Crystal record: La3CuTiS7 (P63)

This crystal was built from La3CuSnS7 (P63) by replacing Sn by Ti.

Method
Structure relaxed by HSE06 in our DFT code. Relaxed separately: r2SCAN (our DFT code), the machine-learned potential SevenNet-0 and PBEsol (our DFT code).

Computing times, on virtual CPUs of a shared Intel Xeon server
Method | k-points | One run
HSE06 (our DFT code) | 2×2×2 | 4 min on 2 CPUs
PBEsol (our DFT code) | 3×3×4 | 85 s on 4 CPUs
r2SCAN (our DFT code) | 3×3×4 | 2.1 min on 4 CPUs
sX-LDA (VASP) | 2×2×2 | not given
SevenNet-0 | n/a | under 1 s on 1 CPU
One run is the wall time to compute the 24-atom cell from scratch, at fixed geometry with those k-points, plus any analysis of its bands, orbitals and charges, which differs between methods. Semilocal runs correct the energies, forces and stresses of HSE06 (our DFT code) for a coarse k-mesh, and a single run's time leaves them out.

The formation energy's elemental references include the S8 molecule. The HSE06 k-mesh is coarse, which can put its gap about 0.1 eV off.

Structure
data_La3CuTiS7
_symmetry_space_group_name_H-M 'P63'
_symmetry_Int_Tables_number 173
_cell_length_a 10.356
_cell_length_b 10.356
_cell_length_c 5.924
_cell_angle_alpha 90
_cell_angle_beta 90
_cell_angle_gamma 120
loop_
_atom_site_label
_atom_site_fract_x
_atom_site_fract_y
_atom_site_fract_z
S1 0.6667 0.3333 0.298
S2 0.1055 0.585 0.2726
S3 0.249 0.1614 0.0175
Cu1 0 0 0.0289
Ti1 0.3333 0.6667 0.4206
La1 0.1261 0.3567 0.0025

Ti has 4 S at 2.24 to 2.25 Å.

Stability
At 0 K, PBEsol finds no imaginary vibration at the zone centre.

Properties
Property | Method and value
Band gap (eV) | HSE06 gives 2.64, r2SCAN gives 1.82, PBEsol gives 1.56
Formation energy (eV/atom) | HSE06 gives −1.975, r2SCAN gives −2.051, SevenNet-0 gives −1.767, PBEsol gives −1.807
Volume per atom (Å³) | HSE06 gives 22.92, r2SCAN gives 23.10, SevenNet-0 gives 23.12, PBEsol gives 22.03
Mean static permittivity | PBEsol gives 16.7
Bulk modulus (GPa) | HSE06 gives 64, r2SCAN gives 64, SevenNet-0 gives 52, PBEsol gives 66
Harmonic-mean electron mass (m_e) | PBEsol gives 2.661
Mean electronic permittivity | PBEsol gives 8.47
Shear modulus (GPa) | HSE06 gives 30, r2SCAN gives 29, SevenNet-0 gives 21, PBEsol gives 31

In HSE06 the gap is nearly direct.